Magnetic moments of Li3EuAl8 (Cmmm)

The starting structure is that of Li3CeGa8 (P6/mmm), with Ce replaced by Eu, and Ga replaced by Al.

Method
VASP relaxed the atoms and the lattice in PBE+U, with PBE PAW potentials (Li_sv, Al, Eu), a 520 eV cutoff, Gaussian smearing of 0.1 eV, U = 6 eV on Eu f and 6×4×2 k-points along the computed cell's own vectors. The spins are collinear and spin–orbit coupling is left out, so no moment has an orbital part. An atom's moment is the part within a sphere round it, so the atoms' moments needn't add up to the cell's. In a test, a search of spin orders like the one below ended with antiparallel spins for three in four known antiferromagnets, and with parallel ones for seven in eight ferromagnets.

Computing times, on virtual CPUs of a shared Intel Xeon server
Method | k-points | Work | Runs | Total CPU time
PBE+U (VASP) | 6×4×2 | 1 cell of 24 atoms, relaxed | 16 | 16 h
A total includes any relaxation, mostly from another method's geometry, and further runs for band edges, spin states, other properties or references, whose cells and meshes can differ.

The relaxed crystal lies within 0.1 Å of the higher symmetry P6/mmm. In a test of crystals so near a higher symmetry, about one in twenty had stopped over 1 meV per atom short of its minimum. The PBE+U formation energy is against the pure elements, each relaxed by the same method, and has no fitted corrections. In a test on known compounds, such values lay typically 0.05 eV per atom from measured enthalpies, and over 0.18 in one case of ten. It doesn't show whether the crystal is stable against other compounds.

Results
Net spin moment of the 24-atom cell: PBE+U gives 0.00 μB
Formation energy: PBE+U gives −0.104 eV/atom
Volume: PBE+U gives 19.71 Å³ per atom

In PBE+U the state given has antiparallel spins that cancel, and no gap or one of under 0.1 eV. Its spins started with sizes of 7 μB on Eu. The cell was doubled to hold this order. The crystal was first relaxed from a start with parallel spins, and two other patterns of signs were then tried at that geometry. The lower lay 4 meV per atom of Eu below the first state, so it was relaxed in its turn and is the one given. The first had parallel spins, with a net moment of 14.41 μB for this cell. So small a difference leaves the true order open. The relaxation kept the symmetry of the atoms and their starting spins. Any distortions of under 0.02 Å were then averaged out. The crystal started in the space group P6/mmm and ended in Cmmm. That change may belong to this one state at 0 K, and need not be seen in a sample.

Structure
The crystal is orthorhombic (Cmmm). Its 24-atom cell in JSON:
{"lattice_angstrom": [[4.534, 0.0, 0.0], [0.0, 7.7658, 0.0], [0.0, 0.0, 13.4326]], "species": ["Li", "Li", "Li", "Li", "Li", "Li", "Al", "Al", "Al", "Al", "Al", "Al", "Al", "Al", "Al", "Al", "Al", "Al", "Al", "Al", "Al", "Al", "Eu", "Eu"], "fractional": [[0.0, 0.0, 0.7275], [0.0, 0.0, 0.5], [0.0, 0.0, 0.2725], [0.5, 0.5, 0.7275], [0.5, 0.5, 0.5], [0.5, 0.5, 0.2725], [0.0, 0.3328, 0.8393], [0.0, 0.3325, 0.6159], [0.0, 0.3325, 0.3841], [0.0, 0.3328, 0.1607], [0.5, 0.1672, 0.8393], [0.5, 0.1675, 0.6159], [0.5, 0.1675, 0.3841], [0.5, 0.1672, 0.1607], [0.5, 0.8328, 0.8393], [0.5, 0.8325, 0.6159], [0.5, 0.8325, 0.3841], [0.5, 0.8328, 0.1607], [0.0, 0.6672, 0.8393], [0.0, 0.6675, 0.6159], [0.0, 0.6675, 0.3841], [0.0, 0.6672, 0.1607], [0.0, 0.0, 0.0], [0.5, 0.5, 0.0]]}

Spin moments in μB, in the same order of atoms:
PBE+U: 0.00 0.00 0.00 0.00 0.00 0.00 0.00 0.00 0.00 0.00 0.00 0.00 0.00 0.00 0.00 0.00 0.00 0.00 0.00 0.00 0.00 0.00 6.72 −6.72